Relaxed structures: LiMoO2

Films of LiMoO2 with (11-20) faces were cut to different thicknesses. Each has the bulk's composition, and bare surfaces. The in-plane lattice was held at the bulk's, and all atoms relaxed.

The (11-20) surface of LiMoO2 (R-3m), 4.1 Å film, relaxed in PBEsol (Quantum ESPRESSO):
12
Lattice="5.5725 -0.0013 0 -1.3618 4.5749 0 0 0 15.7588" pbc="T T F"
Li 2.786 -0.001 6.519
O 0.955 1.134 6.468
O 3.256 3.44 6.468
Mo -0.681 2.287 6.685
Mo 0 0 7.879
O 3.7 1.118 7.879
Li 2.105 2.287 7.879
O 0.511 3.455 7.879
Mo -0.681 2.287 9.074
Li 2.786 -0.001 9.24
O 0.955 1.134 9.291
O 3.256 3.44 9.291

The (11-20) surface of LiMoO2 (R-3m), 5.5 Å film, relaxed in PBEsol (Quantum ESPRESSO):
16
Lattice="5.5725 -0.0013 0 -1.3618 4.5749 0 0 0 17.1382" pbc="T T F"
O 0.966 1.151 6.472
O 3.244 3.422 6.472
Li 2.786 -0.001 6.563
Mo -0.681 2.287 6.823
Li 2.105 2.287 7.745
Mo 0 0 7.781
O 3.716 1.07 7.822
O 0.494 3.504 7.822
O 1.175 1.216 9.316
O 3.035 3.357 9.316
Li 2.786 -0.001 9.393
Mo -0.681 2.287 9.357
Mo 0 0 10.316
Li 2.105 2.287 10.575
O 3.925 1.135 10.666
O 0.285 3.439 10.666

The (11-20) surface of LiMoO2 (R-3m), 6.9 Å film, relaxed in PBEsol (Quantum ESPRESSO):
20
Lattice="5.5725 -0.0013 0 -1.3618 4.5749 0 0 0 18.5177" pbc="T T F"
O 0.948 1.143 6.441
O 3.262 3.431 6.441
Li 2.786 -0.001 6.578
Mo -0.681 2.287 6.724
Li 2.105 2.287 7.804
Mo 0 0 7.874
O 3.744 1.12 7.87
O 0.466 3.453 7.87
Li 2.786 -0.001 9.259
O 1.115 1.206 9.259
Mo -0.681 2.287 9.259
O 3.096 3.368 9.259
Mo 0 0 10.644
O 3.744 1.12 10.648
O 0.466 3.453 10.648
Li 2.105 2.287 10.713
Mo -0.681 2.287 11.794
Li 2.786 -0.001 11.939
O 0.948 1.143 12.077
O 3.262 3.431 12.077

The (11-20) surface of LiMoO2 (R-3m), 8.3 Å film, relaxed in PBEsol (Quantum ESPRESSO):
24
Lattice="5.5725 -0.0013 0 -1.3618 4.5749 0 0 0 19.8971" pbc="T T F"
O 0.976 1.15 6.402
O 3.235 3.424 6.402
Li 2.786 -0.001 6.565
Mo -0.681 2.287 6.747
Mo 0 0 7.725
O 3.737 1.106 7.838
Li 2.105 2.287 7.752
O 0.473 3.468 7.838
O 1.095 1.127 9.235
O 3.116 3.447 9.235
Li 2.786 -0.001 9.325
Mo -0.681 2.287 9.313
Mo 0 0 10.584
Li 2.105 2.287 10.572
O 3.797 1.159 10.662
O 0.414 3.414 10.662
Li 2.786 -0.001 12.145
O 1.154 1.18 12.059
O 3.057 3.393 12.059
Mo -0.681 2.287 12.173
Mo 0 0 13.15
Li 2.105 2.287 13.333
O 3.915 1.136 13.496
O 0.295 3.437 13.496
